Monoclinic Sn3GeS4Se4 from first principles

The starting structure is that of SnSe2 (P-3m1), with 1/2 of the Se replaced by S and 1/4 of the Sn replaced by Ge in one ordered arrangement.

HSE06+D3: hybrid DFT (VASP), gave the structure
r2SCAN+D3(BJ): meta-GGA DFT (our DFT code), relaxed for itself
PET-OMat-S+D3(BJ): machine-learned potential, relaxed for itself

Computing times, on virtual CPUs of a shared AMD EPYC server
Method | k-points | One run
HSE06+D3 (VASP) | 3×5×2 | not given
r2SCAN+D3(BJ) (our DFT code) | 4×7×2 | 1.8 min on 1 CPU
r2SCAN+rVV10 (VASP) | 4×7×2 | not given
OFR2 (VASP) | 4×7×2 | not given
HSEsol (VASP) | 3×5×2 | not given
PET-OMat-S+D3(BJ) | n/a | under 1 s on 1 CPU
One run is the wall time to compute the 12-atom cell from scratch, at fixed geometry with those k-points, plus any analysis of its bands, orbitals and charges, which differs between methods. Semilocal runs correct the energies, forces and stresses of HSE06+D3 (VASP) and HSEsol (VASP) for a coarse k-mesh, and a single run's time leaves them out.

The formation energy's elemental references include the S8 molecule. HSE06+D3 (VASP): In tests on layered crystals, this functional mostly had a layer's own lattice within 1%, but put the layers 2 to 3% too far apart. The HSE06+D3 k-mesh is coarse, which can put its gap about 0.05 eV off.

The crystal is monoclinic (Pm). Its primitive cell in POSCAR format:
Sn3GeS4Se4
1.0
6.2308 0 0.0281
0 3.6748 0
0.0585 0 12.6913
S Ge Se Sn
4 1 4 3
Direct
0.2147 0.5 0.9015
0.2072 0 0.6782
0.7825 0 0.3331
0.7733 0.5 0.0866
0.9868 0.5 0.7517
0.7434 0 0.8298
0.7474 0.5 0.5901
0.2646 0.5 0.4216
0.2664 0 0.158
0.9959 0 0.9956
0.0044 0 0.5049
0.0135 0.5 0.249

Band gap (eV): HSE06+D3 gives 1.22, r2SCAN+D3(BJ) gives 0.74
Formation energy (eV/atom): r2SCAN+D3(BJ) gives −0.437, PET-OMat-S+D3(BJ) gives −0.392
Volume per atom (Å³): HSE06+D3 gives 24.22, r2SCAN+D3(BJ) gives 23.88, PET-OMat-S+D3(BJ) gives 23.49
Bulk modulus (GPa): PET-OMat-S+D3(BJ) gives 34
Harmonic-mean hole mass (m_e): r2SCAN+D3(BJ) gives 0.51
Shear modulus (GPa): PET-OMat-S+D3(BJ) gives 17

In HSE06+D3 the gap is indirect. rVV10 in our DFT code disagrees on the band gap, giving 0.26 eV.

At 0 K, rVV10 in our DFT code finds no imaginary vibration at the zone centre.